Crystal record: Ca2SeSO6 (Pmn21)

Ca2SeSO6 was built from CaSeO3 (Pnma) by replacing 50% of the Se by S in an ordered pattern.

Method
Structure relaxed by PBE in the program VASP. Also run on that structure: the hybrid HSE06@PBE (GPAW). Relaxed separately: the machine-learned potential MACE-MPA-0.

Computing times, on virtual CPUs of a shared server
Method | k-points | One run
PBE (VASP) | 3×2×4 | not given
r2SCAN (VASP) | 3×2×4 | not given
HSE06@PBE (GPAW) | 2×1×2 | 2 min on 4 CPUs
MACE-MPA-0 | n/a | under 1 s on 1 CPU
One run is the wall time to compute the 20-atom cell from scratch, at fixed geometry with those k-points, plus any analysis of its bands, orbitals and charges, which differs between methods.

The formation energy's elemental references include the S8 molecule.

Structure
The crystal is orthorhombic (Pmn21). Its primitive cell in extended XYZ format, in Å:
20
Lattice="6.6528 0 0 0 8.4645 0 0 0 5.2239" pbc="T T T"
O 2.827 2.116 1.005
O 1.113 4.996 0.653
O 1.113 7.701 0.653
O 4.57 5.111 2.018
O 4.57 7.586 2.018
O 6.11 2.116 1.441
O 0.499 6.348 3.617
O 2.214 0.763 3.265
O 2.214 3.469 3.265
O 5.409 0.878 4.63
O 5.409 3.354 4.63
O 3.87 6.348 4.053
Ca 3.265 8.416 0.033
Ca 3.265 4.281 0.033
Ca 0.062 0.048 2.645
Ca 0.062 4.184 2.645
Se 0.18 6.348 0.093
Se 3.146 2.116 2.705
S 3.753 6.348 2.499
S 6.226 2.116 5.111

Properties
Band gap (eV): PBE gives 4.22, HSE06@PBE gives 5.72
Formation energy (eV/atom): PBE gives −2.004, MACE-MPA-0 gives −2.155
Volume per atom (Å³): PBE gives 14.71, MACE-MPA-0 gives 14.65
Bulk modulus (GPa): MACE-MPA-0 gives 63

In PBE the gap is indirect; the valence edge is mainly O p; the conduction edge is mainly Ca d, O p and Se p.

Stability
At 0 K, MACE-MPA-0 finds no imaginary vibration in a supercell of 80 atoms. Its PBE energy of mixing from CaSeO3 and CaSO3 in the Pnma structure is +6 meV/atom.